Computed properties of Pt2NiAl3 (P-4m2)

The starting structure is that of PtAl2 (Fm-3m), with 1/4 of the Al replaced by Ni in one ordered arrangement.

Method
r2SCAN: meta-GGA DFT (VASP), gave the structure
HSE06: hybrid DFT (VASP), at the r2SCAN geometry
PBEsol: plane-wave DFT (VASP), relaxed for itself
PET-OMat-S: machine-learned potential, relaxed for itself

Computing times, on virtual CPUs of a shared Intel Xeon server
Method | k-points | One run
r2SCAN (VASP) | 10×10×7 | not given
r2SCAN (GPAW) | 10×10×7 | 2.9 min on 8 CPUs
PBEsol (VASP) | 10×10×7 | not given
v2-sregTM (VASP) | 10×10×7 | not given
LAK (VASP) | 10×10×7 | not given
HSE06 (VASP) | 8×8×6 | not given
PET-OMat-S | n/a | under 1 s on 1 CPU
PBEsol+DMFT (w2dynamics) | 12×12×8 | not given
One run is the wall time to compute the 6-atom cell from scratch, at fixed geometry with those k-points, plus any analysis of its bands, orbitals and charges, which differs between methods. HSE06 (VASP) takes its exact exchange from every second k-point along each axis. DMFT's k-points and times are for primitive cells, which can have fewer atoms, and one run covers its bands and all the iterations of its loop.

The properties listed below are for a state with no moment on Ni. HSE06 tends to make a metal's bands too wide and its moments too large, so a GGA is often nearer to measurement. The density of states is a broadened average over interpolated bands, and can be 20% or more from the value at the Fermi level itself.

Structure
data_Pt2NiAl3
_symmetry_space_group_name_H-M 'P-4m2'
_symmetry_Int_Tables_number 115
_cell_length_a 4.065
_cell_length_b 4.065
_cell_length_c 5.971
_cell_angle_alpha 90
_cell_angle_beta 90
_cell_angle_gamma 90
loop_
_atom_site_label
_atom_site_fract_x
_atom_site_fract_y
_atom_site_fract_z
Al1 0.5 0.5 0
Al2 0 0 0.5
Al3 0 0 0
Ni1 0.5 0.5 0.5
Pt1 0 0.5 0.2484

Properties
Formation energy (eV/atom): r2SCAN gives −0.718, PBEsol gives −0.631, PET-OMat-S gives −0.668
Volume per atom (Å³): r2SCAN gives 16.45, PBEsol gives 16.35, PET-OMat-S gives 16.80
Bulk modulus (GPa): PET-OMat-S gives 134
Density of states at E_F (states/eV per atom): r2SCAN gives 0.47, HSE06 gives 0.35, PBEsol gives 0.50

It has no band gap in r2SCAN, and the states at the Fermi level are mainly Ni d and Pt d. It has none in HSE06 either. Dynamical mean-field theory (PBEsol+DMFT in w2dynamics; U = 8.5 eV and J = 0.93 eV on Ni d) describes the paramagnet at 600 K. Such results depend on U and J. The paramagnet is a Fermi liquid. It has a mass enhancement of 1.3 and no large unscreened d moment.

Stability
At 0 K, PET-OMat-S finds no imaginary vibration in a supercell of 48 atoms.